Relaxed structures: InSbS4

A uniaxial stress strained InSbS4 along [010]. Positive strain is tensile. Indices refer to the conventional cell of the ordered crystal (P2/m). The atoms and the rest of the lattice relaxed, so that the only stress is the imposed one.

InSbS4 (P2/m), relaxed in rVV10 (our DFT code):
{"group": "P2/m", "cell": {"a": 5.748, "b": 3.753, "c": 6.519, "beta": 90.8}, "sites": [["In", "1a", 0, 0, 0], ["S", "2m", 0.2619, 0, 0.6613], ["S", "2n", 0.2574, 0.5, 0.1811], ["Sb", "1f", 0, 0.5, 0.5]]}

InSbS4 (P2/m), relaxed in optPBE-vdW (VASP):
{"group": "P2/m", "cell": {"a": 5.981, "b": 3.731, "c": 6.489, "beta": 90.4}, "sites": [["In", "1a", 0, 0, 0], ["S", "2m", 0.2521, 0, 0.6586], ["S", "2n", 0.2463, 0.5, 0.1814], ["Sb", "1f", 0, 0.5, 0.5]]}

InSbS4 (P2/m), -0.5% uniaxial strain along [010], relaxed in HSE06+D3 (VASP):
{"group": "P2/m", "cell": {"a": 6.041, "b": 3.629, "c": 6.373, "beta": 90.13}, "sites": [["In", "1a", 0, 0, 0], ["S", "2m", 0.2434, 0, 0.3451], ["S", "2n", 0.2375, 0.5, 0.8169], ["Sb", "1f", 0, 0.5, 0.5]]}

InSbS4 (P2/m), -0.5% uniaxial strain along [010], relaxed in rVV10 (our DFT code):
{"group": "P2/m", "cell": {"a": 5.759, "b": 3.734, "c": 6.526, "beta": 90.72}, "sites": [["In", "1a", 0, 0, 0], ["S", "2m", 0.2619, 0, 0.661], ["S", "2n", 0.2572, 0.5, 0.1811], ["Sb", "1f", 0, 0.5, 0.5]]}

InSbS4 (P2/m), -0.5% uniaxial strain along [010], relaxed in r2SCAN+D3(BJ) (our DFT code):
{"group": "P2/m", "cell": {"a": 5.9, "b": 3.645, "c": 6.385, "beta": 90.18}, "sites": [["In", "1a", 0, 0, 0], ["S", "2m", 0.2514, 0, 0.6576], ["S", "2n", 0.2458, 0.5, 0.1819], ["Sb", "1f", 0, 0.5, 0.5]]}

InSbS4 (P2/m), -0.5% uniaxial strain along [010], relaxed in optPBE-vdW (VASP):
{"group": "P2/m", "cell": {"a": 5.992, "b": 3.713, "c": 6.497, "beta": 90.32}, "sites": [["In", "1a", 0, 0, 0], ["S", "2m", 0.2521, 0, 0.6583], ["S", "2n", 0.2462, 0.5, 0.1814], ["Sb", "1f", 0, 0.5, 0.5]]}

InSbS4 (P2/m), -1% uniaxial strain along [010], relaxed in HSE06+D3 (VASP):
{"group": "P2/m", "cell": {"a": 6.049, "b": 3.611, "c": 6.38, "beta": 90.16}, "sites": [["In", "1a", 0, 0, 0], ["S", "2m", 0.2436, 0, 0.3452], ["S", "2n", 0.2376, 0.5, 0.8168], ["Sb", "1f", 0, 0.5, 0.5]]}

InSbS4 (P2/m), -1% uniaxial strain along [010], relaxed in rVV10 (our DFT code):
{"group": "P2/m", "cell": {"a": 5.773, "b": 3.716, "c": 6.534, "beta": 90.63}, "sites": [["In", "1a", 0, 0, 0], ["S", "2m", 0.2618, 0, 0.6607], ["S", "2n", 0.2569, 0.5, 0.1811], ["Sb", "1f", 0, 0.5, 0.5]]}

InSbS4 (P2/m), -1% uniaxial strain along [010], relaxed in r2SCAN+D3(BJ) (our DFT code):
{"group": "P2/m", "cell": {"a": 5.91, "b": 3.627, "c": 6.393, "beta": 90.06}, "sites": [["In", "1a", 0, 0, 0], ["S", "2m", 0.2513, 0, 0.6573], ["S", "2n", 0.2458, 0.5, 0.1818], ["Sb", "1f", 0, 0.5, 0.5]]}

InSbS4 (P2/m), -1% uniaxial strain along [010], relaxed in optPBE-vdW (VASP):
{"group": "P2/m", "cell": {"a": 6.003, "b": 3.694, "c": 6.505, "beta": 90.23}, "sites": [["In", "1a", 0, 0, 0], ["S", "2m", 0.2521, 0, 0.658], ["S", "2n", 0.2461, 0.5, 0.1813], ["Sb", "1f", 0, 0.5, 0.5]]}

InSbS4 (P2/m), -1.5% uniaxial strain along [010], relaxed in HSE06+D3 (VASP):
{"group": "P2/m", "cell": {"a": 6.055, "b": 3.593, "c": 6.389, "beta": 90.19}, "sites": [["In", "1a", 0, 0, 0], ["S", "2m", 0.2438, 0, 0.3451], ["S", "2n", 0.2377, 0.5, 0.8166], ["Sb", "1f", 0, 0.5, 0.5]]}

InSbS4 (P2/m), -1.5% uniaxial strain along [010], relaxed in rVV10 (our DFT code):
{"group": "P2/m", "cell": {"a": 5.785, "b": 3.697, "c": 6.541, "beta": 90.56}, "sites": [["In", "1a", 0, 0, 0], ["S", "2m", 0.2617, 0, 0.6605], ["S", "2n", 0.2567, 0.5, 0.1812], ["Sb", "1f", 0, 0.5, 0.5]]}

InSbS4 (P2/m), -1.5% uniaxial strain along [010], relaxed in r2SCAN+D3(BJ) (our DFT code):
{"group": "P2/m", "cell": {"a": 5.919, "b": 3.609, "c": 6.4, "beta": 90.02}, "sites": [["In", "1a", 0, 0, 0], ["S", "2m", 0.2514, 0, 0.3429], ["S", "2n", 0.2458, 0.5, 0.8181], ["Sb", "1f", 0, 0.5, 0.5]]}

InSbS4 (P2/m), -1.5% uniaxial strain along [010], relaxed in optPBE-vdW (VASP):
{"group": "P2/m", "cell": {"a": 6.013, "b": 3.675, "c": 6.513, "beta": 90.15}, "sites": [["In", "1a", 0, 0, 0], ["S", "2m", 0.2521, 0, 0.6578], ["S", "2n", 0.246, 0.5, 0.1813], ["Sb", "1f", 0, 0.5, 0.5]]}

InSbS4 (P2/m), -1.5% uniaxial strain along [010], other dimensions held, relaxed in HSE06+D3 (VASP):
{"group": "P2/m", "cell": {"a": 6.034, "b": 3.593, "c": 6.365, "beta": 90.05}, "sites": [["In", "1a", 0, 0, 0], ["S", "2m", 0.2448, 0, 0.3443], ["S", "2n", 0.2389, 0.5, 0.8165], ["Sb", "1f", 0, 0.5, 0.5]]}

InSbS4 (P2/m), -1.5% uniaxial strain along [010], other dimensions held, relaxed in rVV10 (our DFT code) (doubtful: it relaxed to a cell whose proportions differ from the given one's by over 8%):
{"group": "P2/m", "cell": {"a": 5.746, "b": 3.697, "c": 6.519, "beta": 90.8}, "sites": [["In", "1a", 0, 0, 0], ["S", "2m", 0.2634, 0, 0.6615], ["S", "2n", 0.2587, 0.5, 0.1816], ["Sb", "1f", 0, 0.5, 0.5]]}

InSbS4 (P2/m), -1.5% uniaxial strain along [010], other dimensions held, relaxed in r2SCAN+D3(BJ) (our DFT code):
{"group": "P2/m", "cell": {"a": 5.893, "b": 3.609, "c": 6.377, "beta": 90.22}, "sites": [["In", "1a", 0, 0, 0], ["S", "2m", 0.2527, 0, 0.6581], ["S", "2n", 0.2473, 0.5, 0.1824], ["Sb", "1f", 0, 0.5, 0.5]]}

InSbS4 (P2/m), -1.5% uniaxial strain along [010], other dimensions held, relaxed in optPBE-vdW (VASP):
{"group": "P2/m", "cell": {"a": 5.979, "b": 3.675, "c": 6.489, "beta": 90.41}, "sites": [["In", "1a", 0, 0, 0], ["S", "2m", 0.2536, 0, 0.659], ["S", "2n", 0.2477, 0.5, 0.1819], ["Sb", "1f", 0, 0.5, 0.5]]}
